Relaxed structures: YSc2InN4

In YSc2InN4, every Y atom was replaced by Al, Ga or Bi. Each began in the structure of YSc2InN4, and the atoms and the lattice relaxed within its symmetry.

GaSc2InN4 (P4/mmm), unstable to distortion according to a learned potential, relaxed in PBEsol (VASP):
{"group": "P4/mmm", "cell": {"a": 4.466, "c": 4.516}, "sites": [["Ga", "1b", 0, 0, 0.5], ["In", "1d", 0.5, 0.5, 0.5], ["N", "1a", 0, 0, 0], ["N", "1c", 0.5, 0.5, 0], ["N", "2e", 0, 0.5, 0.5], ["Sc", "2f", 0, 0.5, 0]]}

BiSc2InN4 (P4/mmm), held on the lattice of YSc2InN4, relaxed in PBEsol (VASP):
{"group": "P4/mmm", "cell": {"a": 4.628, "c": 4.637}, "sites": [["Bi", "1b", 0, 0, 0.5], ["In", "1d", 0.5, 0.5, 0.5], ["N", "1a", 0, 0, 0], ["N", "1c", 0.5, 0.5, 0], ["N", "2e", 0, 0.5, 0.5], ["Sc", "2f", 0, 0.5, 0]]}
